Crystal record: TiTaRuAl (Pmmm)

The starting structure is that of TiRu (Pm-3m), with 1/2 of the Ru replaced by Al and 1/2 of the Ti replaced by Ta in one ordered arrangement.

The geometry is from PBEsol (VASP, 450 eV cutoff) under symmetry constraints. Values from the machine-learned potential PET-OMat-S follow a separate relaxation.

Computing times, on virtual CPUs of a shared server
Method | k-points | One run
PBEsol (VASP) | 8×9×11 | 63 s on 1 CPU
r2SCAN (VASP) | 8×9×11 | 6.9 min on 1 CPU
PET-OMat-S | n/a | under 1 s on 1 CPU
One run is the wall time to compute the 4-atom cell from scratch, at fixed geometry with those k-points, plus any analysis of its bands, orbitals and charges, which differs between methods.

PBEsol: This metal's shear constants change too much with the k-mesh or smearing to give. The plasma energy is the unscreened one, from the bands' slopes on the Fermi surface, which was sampled on a fine grid of its own, and not on the k-mesh. It is not the plasmon's energy, which is shifted by transitions between bands. Among metals that have been measured, Drude fits to optical data mostly come within 10% of such values for simple and noble metals. They are up to about 40% lower for transition metals and their compounds, and lower still for strongly correlated ones. The mean over directions is a root mean square. Spin-orbit coupling can matter with Ta: in tests on metals with 5d elements, it lowered the plasma energy by 5% typically and 17% at most. The product ρλ of resistivity and mean free path follows from the Fermi surface alone, which was sampled on a fine grid of its own, and not on the k-mesh. It assumes one mean free path λ for all electrons, and gives neither ρ nor λ by itself. The smaller it is, the less resistivity a thin film's or wire's surfaces add. As a guide to real films it is rough: among metals that have been measured, fits to resistivity against thickness match it for some, and are larger for most, at times tenfold. The mean over directions is a harmonic one. Spin-orbit coupling can matter with Ta: in tests on W and Pt, it raised ρλ by 10 to 25%.

The crystal is orthorhombic (Pmmm). Its primitive cell in JSON:
{"lattice_angstrom": [[4.3773, 0.0, 0.0], [0.0, 4.2664, 0.0], [0.0, 0.0, 3.2432]], "species": ["Al", "Ti", "Ru", "Ta"], "fractional": [[0.5, 0.5, 0.0], [0.0, 0.5, 0.5], [0.5, 0.0, 0.5], [0.0, 0.0, 0.0]]}

At 0 K, PET-OMat-S finds no imaginary vibration in a supercell of 64 atoms.

Property | Method and value
Formation energy (eV/atom) | PBEsol gives −0.359, PET-OMat-S gives −0.371
Volume per atom (Å³) | PBEsol gives 15.14, PET-OMat-S gives 15.60
Drude plasma energy (mean over directions), in eV | PBEsol gives 5.39
Resistivity times mean free path, ρλ (mean over directions), in 10⁻¹⁶ Ω m² | PBEsol gives 7.86

It has no band gap in PBEsol, and the states at the Fermi level are mainly Ti d and Ru d.